Relaxed structures: VC

In VC, one V atom in 16 was replaced by Sc, Ti or Zr. All runs used one cell of 32 atoms, in which the atoms and the lattice relaxed.

Sc substituting for V in VC (Fm-3m), 1 in 16, relaxed in r2SCAN (VASP):
{"group": "Im-3m", "cell": {"a": 8.352}, "sites": [["C", "8c", 0.25, 0.25, 0.25], ["C", "12d", 0, 0.25, 0.5], ["C", "12e", 0, 0, 0.2584], ["Sc", "2a", 0, 0, 0], ["V", "6b", 0, 0, 0.5], ["V", "24h", 0, 0.2517, 0.2517]]}

Sc substituting for V in VC (Fm-3m), 1 in 16, relaxed in PBEsol (VASP):
{"group": "Im-3m", "cell": {"a": 8.29}, "sites": [["C", "8c", 0.25, 0.25, 0.25], ["C", "12d", 0, 0.25, 0.5], ["C", "12e", 0, 0, 0.258], ["Sc", "2a", 0, 0, 0], ["V", "6b", 0, 0, 0.5], ["V", "24h", 0, 0.2513, 0.2513]]}

Ti substituting for V in VC (Fm-3m), 1 in 16, relaxed in r2SCAN (VASP):
{"group": "Im-3m", "cell": {"a": 8.318}, "sites": [["C", "8c", 0.25, 0.25, 0.25], ["C", "12d", 0, 0.25, 0.5], ["C", "12e", 0, 0, 0.2529], ["Ti", "2a", 0, 0, 0], ["V", "6b", 0, 0, 0.5], ["V", "24h", 0, 0.2508, 0.2508]]}

Ti substituting for V in VC (Fm-3m), 1 in 16, relaxed in PBEsol (VASP):
{"group": "Im-3m", "cell": {"a": 8.259}, "sites": [["C", "8c", 0.25, 0.25, 0.25], ["C", "12d", 0, 0.25, 0.5], ["C", "12e", 0, 0, 0.2528], ["Ti", "2a", 0, 0, 0], ["V", "6b", 0, 0, 0.5], ["V", "24h", 0, 0.2506, 0.2506]]}

Zr substituting for V in VC (Fm-3m), 1 in 16, relaxed in r2SCAN (VASP):
{"group": "Im-3m", "cell": {"a": 8.38}, "sites": [["C", "8c", 0.25, 0.25, 0.25], ["C", "12d", 0, 0.25, 0.5], ["C", "12e", 0, 0, 0.2606], ["V", "6b", 0, 0, 0.5], ["V", "24h", 0, 0.2542, 0.2542], ["Zr", "2a", 0, 0, 0]]}

Zr substituting for V in VC (Fm-3m), 1 in 16, relaxed in PBEsol (VASP):
{"group": "Im-3m", "cell": {"a": 8.319}, "sites": [["C", "8c", 0.25, 0.25, 0.25], ["C", "12d", 0, 0.25, 0.5], ["C", "12e", 0, 0, 0.2605], ["V", "6b", 0, 0, 0.5], ["V", "24h", 0, 0.2538, 0.2538], ["Zr", "2a", 0, 0, 0]]}
